Crystal record: HfZrTiMoSi8 (P2)

HfZrTiMoSi8 was built from Zr2TiMoSi8 (P2; itself made from TiSi2 by substitution) by replacing 50% of the Zr by Hf in an ordered pattern.

PBE: plane-wave DFT (VASP), gave the structure
SevenNet-0: machine-learned potential, relaxed for itself

Computing times, on virtual CPUs of a shared server
Method | k-points | One run
PBE (VASP) | 6×7×6 | not given
r2SCAN (GPAW) | 6×7×6 | 11 min on 8 CPUs
SevenNet-0 | n/a | under 1 s on 1 CPU
One run is the wall time to compute the 12-atom cell from scratch, at fixed geometry with those k-points, plus any analysis of its bands, orbitals and charges, which differs between methods.

The density of states is a broadened average over interpolated bands, and can be 20% or more from the value at the Fermi level itself.

data_HfZrTiMoSi8
_symmetry_space_group_name_H-M 'P2'
_symmetry_Int_Tables_number 3
_cell_length_a 6.069
_cell_length_b 4.903
_cell_length_c 6.088
_cell_angle_alpha 90
_cell_angle_beta 92.1
_cell_angle_gamma 90
loop_
_atom_site_label
_atom_site_fract_x
_atom_site_fract_y
_atom_site_fract_z
Si1 0.3381 0.492 0.3464
Si2 0.6532 0.2482 0.1669
Si3 0.1544 0.004 0.1698
Si4 0.158 0.7544 0.6469
Ti1 0 0.2543 0.5
Hf1 0 0.501 0
Zr1 0.5 0.7504 0
Mo1 0.5 0.9973 0.5

Formation energy (eV/atom): PBE gives −0.499, SevenNet-0 gives −0.563
Volume per atom (Å³): PBE gives 15.09, SevenNet-0 gives 15.07
Bulk modulus (GPa): SevenNet-0 gives 147
Density of states within 0.4 eV of E_F (states/eV per atom): PBE gives 0.33

It has no band gap in PBE.

At 0 K, SevenNet-0 finds no imaginary vibration in a supercell of 24 atoms.